Relaxed structures: Cu2Al3

One point defect at a time was put into Cu2Al3: Al vacancy (next to 7 Al and 5 Cu); Cu vacancy. The perfect cell has 35 atoms. Its lattice was held, and the atoms relaxed.

A neutral Al vacancy (next to 7 Al and 5 Cu) in Cu2Al3 (Immm), 35-atom cell, relaxed in PBEsol (VASP):
34
Lattice="2.7317 -7.2462 0 4.0976 1.8116 -6.9813 4.0976 1.8116 6.9813" pbc="T T T"
Cu 4.098 1.812 -5.687
Al 5.488 -3.678 -4.246
Al 5.439 0.055 -4.246
Al 4.067 -5.561 -2.766
Al 6.86 1.938 -2.766
Al 4.091 -1.781 -2.732
Al 6.836 -1.842 -2.732
Al 4.098 1.812 -2.578
Cu 2.712 -3.608 -1.521
Cu 8.215 -0.015 -1.521
Cu 5.433 -3.626 -1.435
Cu 5.494 0.003 -1.435
Cu 8.19 -3.617 -1.305
Cu 2.737 -0.007 -1.305
Al 4.114 -5.359 -0.031
Al 1.355 -1.888 -0.021
Al 4.094 -1.827 0.004
Al 6.833 -1.796 0.004
Al 9.571 -1.735 -0.021
Al 6.813 1.736 -0.031
Al 4.098 1.812 0.261
Cu 5.448 -3.586 1.431
Cu 8.222 -3.59 1.404
Cu 2.705 -0.033 1.404
Cu 5.478 -0.037 1.431
Cu 2.713 -3.594 1.454
Cu 8.213 -0.029 1.454
Al 4.119 -5.464 2.64
Al 6.808 1.841 2.64
Al 4.094 -1.788 2.744
Al 6.833 -1.835 2.744
Al 5.491 -3.76 4.19
Al 5.436 0.137 4.19
Cu 4.098 1.812 5.667

A neutral Cu vacancy in Cu2Al3 (Immm), 35-atom cell, relaxed in PBEsol (VASP):
34
Lattice="2.7317 -7.2462 0 4.0976 1.8116 -6.9813 4.0976 1.8116 6.9813" pbc="T T T"
Cu 6.811 -5.429 -5.566
Al 5.463 -3.623 -4.251
Al 5.467 0.037 -4.278
Al 4.104 -5.468 -2.712
Al 6.845 -5.426 -2.744
Al 4.082 -1.82 -2.744
Al 6.823 -1.778 -2.712
Al 6.848 1.817 -2.718
Cu 5.463 -3.623 -1.48
Cu 2.734 -3.605 -1.369
Cu 8.193 -3.642 -1.369
Cu 2.748 -0.018 -1.408
Cu 5.447 0.018 -1.408
Cu 8.19 -0.013 -1.349
Al 4.103 -5.359 0.006
Al 6.824 -5.4 -0.007
Al 6.823 -1.887 0.006
Al 1.367 -1.769 0.006
Al 4.103 -1.846 -0.007
Al 9.561 -1.812 0.017
Al 6.828 1.769 0.006
Cu 2.697 -3.6 1.401
Cu 8.23 -3.646 1.401
Cu 5.472 -0.098 1.391
Cu 8.214 -0.005 1.416
Cu 2.723 0.098 1.391
Al 6.821 -5.393 2.686
Al 4.111 -5.35 2.702
Al 4.106 -1.853 2.686
Al 6.815 -1.896 2.702
Al 6.825 1.775 2.704
Al 5.463 -3.623 4.305
Al 5.445 -0.006 4.264
Cu 6.835 -5.421 5.632
